Relaxed structures: Ge2ZrTiO8

One point defect at a time was put into Ge2ZrTiO8: O vacancy (next to 2 Ge, 2 O and 1 Ti); O interstitial. The perfect cell has 36 atoms. Its lattice was held, and the atoms relaxed.

A neutral O vacancy (next to 2 Ge, 2 O and 1 Ti) in Ge2ZrTiO8 (C222), 36-atom cell, relaxed in PBEsol:
35
Lattice="-2.5131 4.6797 5.319 -3.1294 -4.6951 5.319 5.6424 0.0155 5.319" pbc="T T T"
Ge 2.777 -0.011 4.014
O 0.908 -1.022 4.077
O -1.138 0.884 4.064
O 1.746 0.82 5.244
Ti -0.057 -0.067 5.325
Ti 5.626 0.014 5.342
O -1.895 -0.994 5.373
O 3.843 -0.886 5.394
Ge 1.47 2.364 6.444
O -3.168 -3.294 6.625
O 0.064 -1.476 6.623
O -2.34 3.247 6.606
Ge -1.552 -2.374 6.652
O -0.123 1.253 6.7
O 2.558 1.393 7.837
O -3.16 1.309 7.891
O -0.594 -3.377 7.963
Zr 1.284 -2.334 7.986
O 3.2 -1.333 8.018
Zr -1.234 2.241 8.052
O -2.494 -1.418 8.153
O 0.526 3.304 8.187
O 1.17 -0.714 9.204
Ge -2.997 0.058 9.17
O -4.627 -0.845 9.291
Ge 2.883 0.037 9.275
O 1.348 -3.779 9.406
O -1.272 0.64 9.509
O 1.896 1.121 10.537
Ti 0.233 0.143 10.616
O -3.797 0.878 10.64
O 0.472 -1.157 11.782
O -0.038 1.55 11.863
Ge 1.608 2.448 11.94
Zr 1.206 -2.329 13.229

A neutral O interstitial in Ge2ZrTiO8 (C222), 36-atom cell, relaxed in PBEsol:
37
Lattice="-2.5131 4.6797 5.319 -3.1294 -4.6951 5.319 5.6424 0.0155 5.319" pbc="T T T"
Ge 2.839 -0.021 4.013
O -1.071 0.799 3.975
O 1.164 -0.889 4.063
O -1.783 -1.028 5.241
Ti 0.014 -0.036 5.295
O 1.835 0.917 5.357
O -3.23 -3.253 6.557
Ge -1.575 -2.354 6.618
O 0.057 -1.428 6.591
O -0.122 1.391 6.563
Ge 1.525 2.279 6.647
O -2.431 3.318 6.649
O 3.11 -1.328 7.941
O -0.612 -3.381 7.984
Zr -4.363 -2.351 7.986
Zr 1.229 -2.359 7.957
O -2.46 -1.401 8.036
O -3.155 1.401 8.043
Zr -1.252 2.313 7.994
O 0.612 3.307 7.983
O 2.508 1.335 8.071
Ge 2.879 -0.064 9.243
O 1.12 -0.794 9.255
Ge -2.788 -0.013 9.349
O -1.124 0.837 9.35
O 1.398 -3.843 9.352
O -4.481 -0.882 9.379
Ti -5.616 -0.017 10.637
O 1.356 3.667 10.602
O -1.815 -1.002 10.661
Ti -0.017 -0.104 10.7
O -3.807 0.934 10.666
O 2.05 0.963 10.751
O 1.671 -0.153 11.556
O -0.111 1.521 11.812
O -0.001 -1.562 11.955
Ge 1.55 2.427 12.01
